Crystal record: GdNi9In2 (P4/mbm)

The starting structure is Materials Project mp-1191355.

VASP relaxed the atoms and the lattice in PBE+U, with PBE PAW potentials (Ni_pv, In_d, Gd), a 520 eV cutoff, Gaussian smearing of 0.1 eV, U = 6 eV on Gd f and 3×3×6 k-points along the computed cell's own vectors. The spins are collinear and spin–orbit coupling is left out, so no moment has an orbital part. An atom's moment is the part within a sphere round it, so the atoms' moments needn't add up to the cell's. In a test, a search of spin orders like the one below ended with antiparallel spins for three in four known antiferromagnets, and with parallel ones for seven in eight ferromagnets.

Computing times, on virtual CPUs of a shared server
Method | k-points | Work | Runs | Total CPU time
PBE+U (VASP) | 3×3×6 | 1 cell of 24 atoms, relaxed | 7 | 27 h
A total includes any relaxation, mostly from another method's geometry, and further runs for band edges, spin states, other properties or references, whose cells and meshes can differ.

The PBE+U formation energy is against the pure elements, each relaxed by the same method, and has no fitted corrections. In a test on known compounds, such values lay typically 0.05 eV per atom from measured enthalpies, and over 0.18 in one case of ten. It doesn't show whether the crystal is stable against other compounds.

Net spin moment of the 24-atom cell: PBE+U gives 10.46 μB
Formation energy: PBE+U gives −0.209 eV/atom
Volume: PBE+U gives 13.69 Å³ per atom

In PBE+U the state given has antiparallel spins that don't cancel, and no gap or one of under 0.1 eV. Its spins started with sizes of 1.5 μB on Ni and 7 μB on Gd. The crystal was first relaxed from a start with the spin of Gd opposed to those of the 3d metals, and two other patterns of signs were then tried at that geometry. The first state is the one given. The nearest other had antiparallel spins that cancel, and lay 12 meV per atom of Gd above it. An order that wasn't tried may lie lower. The relaxation kept the symmetry of the atoms and their starting spins. Any distortions of under 0.02 Å were then averaged out.

The crystal is tetragonal (P4/mbm). Its 24-atom cell in extended XYZ format, in Å:
24
Lattice="8.2331 0 0 0 8.2331 0 0 0 4.8455" pbc="T T T"
Ni 4.117 0 2.423
Ni 0 4.117 2.423
Ni 5.819 4.647 2.423
Ni 2.414 3.586 2.423
Ni 1.703 7.702 2.423
Ni 6.531 0.531 2.423
Ni 3.586 5.819 2.423
Ni 4.647 2.414 2.423
Ni 0.531 1.703 2.423
Ni 7.702 6.531 2.423
Ni 6.781 2.665 3.638
Ni 1.452 5.569 3.638
Ni 2.665 1.452 3.638
Ni 5.569 6.781 3.638
Ni 1.452 5.569 1.207
Ni 6.781 2.665 1.207
Ni 5.569 6.781 1.207
Ni 2.665 1.452 1.207
In 5.142 1.026 0
In 3.091 7.207 0
In 1.026 3.091 0
In 7.207 5.142 0
Gd 4.117 4.117 0
Gd 0 0 0

Spin moments in μB, in the same order of atoms:
PBE+U: −0.17 −0.17 −0.29 −0.29 −0.29 −0.29 −0.29 −0.29 −0.29 −0.29 −0.20 −0.20 −0.20 −0.20 −0.20 −0.20 −0.20 −0.20 0.01 0.01 0.01 0.01 6.92 6.92

The measured lattice constant a is 8.232 Å (quoted by Z. Naturforsch. B, znb-2019-0083, 2019), while PBE+U gives 8.233 Å. The measured lattice constant c is 4.834 Å (quoted by Z. Naturforsch. B, znb-2019-0083, 2019), while PBE+U gives 4.846 Å.